Crystal record: HfWO5 (Pm)

This crystal was modelled from SnWO5 (Pm; itself made from Ta2O5 by substitution) by replacing Sn by Hf.

Structure relaxed by PBEsol in the program VASP. Relaxed separately: the machine-learned potential PET-MAD-S 1.6.

Computing times, on virtual CPUs of a shared server
Method | k-points | One run
PBEsol (VASP) | 10×10×6 | 2.8 min on 2 CPUs
PET-MAD-S 1.6 | n/a | under 1 s on 1 CPU
One run is the wall time to compute the 7-atom cell from scratch, at fixed geometry with those k-points, plus any analysis of its bands, orbitals and charges, which differs between methods.

Spin-orbit coupling is left out of the properties listed below, though the crystal holds W.

The crystal is monoclinic (Pm). Its primitive cell in JSON:
{"lattice_angstrom": [[3.8753, 0.0, -0.018], [0.0, 3.7949, 0.0], [-0.9942, 0.0, 6.4815]], "species": ["O", "O", "O", "O", "O", "Hf", "W"], "fractional": [[0.6901, 0.5, 0.7959], [0.2318, 0.5, 0.2664], [0.2022, 0.0, 0.8378], [0.7585, 0.0, 0.0927], [0.5954, 0.0, 0.5108], [0.3054, 0.0, 0.2104], [0.7165, 0.0, 0.786]]}

Method | Band gap (eV) | Formation energy (eV/atom) | Volume per atom (Å³)
PBEsol | 0.34 | −2.705 | 13.61
PET-MAD-S 1.6 | n/a | n/a | 13.49

In PBEsol the gap is indirect; the valence edge is mainly O p; the conduction edge is mainly W d.

At 0 K, PET-MAD-S 1.6 finds it unstable, with imaginary vibration at the zone centre (down to 137i cm⁻¹).